Relaxed structures: Ta5W3

A uniaxial stress strained Ta5W3 along [0001]. Positive strain is tensile. Indices refer to the conventional cell of the ordered crystal (R32). On the cubic axes of the simpler crystal in which Ta and W aren't told apart, [0001] is of the type <111>. The atoms and the rest of the lattice relaxed, so that the only stress is the imposed one.

Ta5W3 (R32), -1% uniaxial strain along [0001], relaxed in r2SCAN (VASP):
{"group": "R32", "cell": {"a": 7.406, "c": 8.876}, "sites": [["Ta", "6c", 0, 0, 0.2616], ["Ta", "9d", 0, 0.7565, 0], ["W", "9e", 0, 0.2587, 0.5]]}

Ta5W3 (R32), -1% uniaxial strain along [0001], relaxed in PBEsol (GPAW):
{"group": "R32", "cell": {"a": 7.36, "c": 8.81}, "sites": [["Ta", "6c", 0, 0, 0.2606], ["Ta", "9d", 0, 0.7557, 0], ["W", "9e", 0, 0.2584, 0.5]]}

Ta5W3 (R32), +1% uniaxial strain along [0001], relaxed in r2SCAN (VASP):
{"group": "R32", "cell": {"a": 7.343, "c": 9.055}, "sites": [["Ta", "6c", 0, 0, 0.2421], ["Ta", "9e", 0, 0.7543, 0.5], ["W", "9d", 0, 0.2557, 0]]}

Ta5W3 (R32), +1% uniaxial strain along [0001], relaxed in PBEsol (GPAW):
{"group": "R32", "cell": {"a": 7.298, "c": 8.988}, "sites": [["Ta", "6c", 0, 0, 0.2424], ["Ta", "9e", 0, 0.754, 0.5], ["W", "9d", 0, 0.2559, 0]]}

Ta5W3 (R32), +2% uniaxial strain along [0001], relaxed in r2SCAN (VASP):
{"group": "R32", "cell": {"a": 7.314, "c": 9.145}, "sites": [["Ta", "6c", 0, 0, 0.2435], ["Ta", "9e", 0, 0.7535, 0.5], ["W", "9d", 0, 0.2548, 0]]}

Ta5W3 (R32), +2% uniaxial strain along [0001], relaxed in PBEsol (GPAW):
{"group": "R32", "cell": {"a": 7.268, "c": 9.077}, "sites": [["Ta", "6c", 0, 0, 0.2437], ["Ta", "9e", 0, 0.7533, 0.5], ["W", "9d", 0, 0.2549, 0]]}

Ta5W3 (R32), +2% uniaxial strain along [0001], other dimensions held, relaxed in r2SCAN (VASP):
{"group": "R32", "cell": {"a": 7.373, "c": 9.145}, "sites": [["Ta", "6c", 0, 0, 0.2425], ["Ta", "9e", 0, 0.7541, 0.5], ["W", "9d", 0, 0.2556, 0]]}

Ta5W3 (R32), +2% uniaxial strain along [0001], other dimensions held, relaxed in PBEsol (GPAW):
{"group": "R32", "cell": {"a": 7.329, "c": 9.077}, "sites": [["Ta", "6c", 0, 0, 0.2427], ["Ta", "9e", 0, 0.754, 0.5], ["W", "9d", 0, 0.2557, 0]]}
